Relaxed structures: Li2AuGa

In Li2AuGa, every Au atom was replaced by Rh, Pd or Pt. Each began in the structure of Li2AuGa, and the atoms and the lattice relaxed within its symmetry.

Li2AuGa (F-43m), relaxed in r2SCAN (GPAW):
{"group": "F-43m", "cell": {"a": 6.194}, "sites": [["Au", "4c", 0.25, 0.25, 0.25], ["Ga", "4a", 0, 0, 0], ["Li", "4b", 0, 0, 0.5], ["Li", "4d", 0.25, 0.25, 0.75]]}

Li2AuGa (F-43m), relaxed in optB88-vdW (CP2K):
{"group": "F-43m", "cell": {"a": 6.239}, "sites": [["Au", "4c", 0.25, 0.25, 0.25], ["Ga", "4a", 0, 0, 0], ["Li", "4b", 0, 0, 0.5], ["Li", "4d", 0.25, 0.25, 0.75]]}

Li2RhGa (F-43m), relaxed in optB88-vdW (CP2K):
{"group": "F-43m", "cell": {"a": 6.009}, "sites": [["Ga", "4a", 0, 0, 0], ["Li", "4b", 0, 0, 0.5], ["Li", "4d", 0.25, 0.25, 0.75], ["Rh", "4c", 0.25, 0.25, 0.25]]}

Li2PdGa (F-43m), relaxed in PBEsol (VASP):
{"group": "F-43m", "cell": {"a": 6.013}, "sites": [["Ga", "4a", 0, 0, 0], ["Li", "4b", 0, 0, 0.5], ["Li", "4d", 0.25, 0.25, 0.75], ["Pd", "4c", 0.25, 0.25, 0.25]]}

Li2PdGa (F-43m), relaxed in LDA (GPAW):
{"group": "F-43m", "cell": {"a": 5.947}, "sites": [["Ga", "4a", 0, 0, 0], ["Li", "4b", 0, 0, 0.5], ["Li", "4d", 0.25, 0.25, 0.75], ["Pd", "4c", 0.25, 0.25, 0.25]]}

Li2PdGa (F-43m), relaxed in optB88-vdW (CP2K):
{"group": "F-43m", "cell": {"a": 6.115}, "sites": [["Ga", "4a", 0, 0, 0], ["Li", "4b", 0, 0, 0.5], ["Li", "4d", 0.25, 0.25, 0.75], ["Pd", "4c", 0.25, 0.25, 0.25]]}

Li2PtGa (F-43m), relaxed in LDA (GPAW):
{"group": "F-43m", "cell": {"a": 5.942}, "sites": [["Ga", "4a", 0, 0, 0], ["Li", "4b", 0, 0, 0.5], ["Li", "4d", 0.25, 0.25, 0.75], ["Pt", "4c", 0.25, 0.25, 0.25]]}

Li2PtGa (F-43m), relaxed in optB88-vdW (CP2K):
{"group": "F-43m", "cell": {"a": 6.082}, "sites": [["Ga", "4a", 0, 0, 0], ["Li", "4b", 0, 0, 0.5], ["Li", "4d", 0.25, 0.25, 0.75], ["Pt", "4c", 0.25, 0.25, 0.25]]}

Li2RhGa (F-43m), held on the lattice of Li2AuGa, relaxed in PBEsol (VASP):
{"group": "F-43m", "cell": {"a": 6.139}, "sites": [["Ga", "4a", 0, 0, 0], ["Li", "4b", 0, 0, 0.5], ["Li", "4d", 0.25, 0.25, 0.75], ["Rh", "4c", 0.25, 0.25, 0.25]]}

Li2RhGa (F-43m), held on the lattice of Li2AuGa, relaxed in LDA (GPAW):
{"group": "F-43m", "cell": {"a": 6.087}, "sites": [["Ga", "4a", 0, 0, 0], ["Li", "4b", 0, 0, 0.5], ["Li", "4d", 0.25, 0.25, 0.75], ["Rh", "4c", 0.25, 0.25, 0.25]]}

Li2RhGa (F-43m), held on the lattice of Li2AuGa, relaxed in optB88-vdW (CP2K):
{"group": "F-43m", "cell": {"a": 6.24}, "sites": [["Ga", "4a", 0, 0, 0], ["Li", "4b", 0, 0, 0.5], ["Li", "4d", 0.25, 0.25, 0.75], ["Rh", "4c", 0.25, 0.25, 0.25]]}
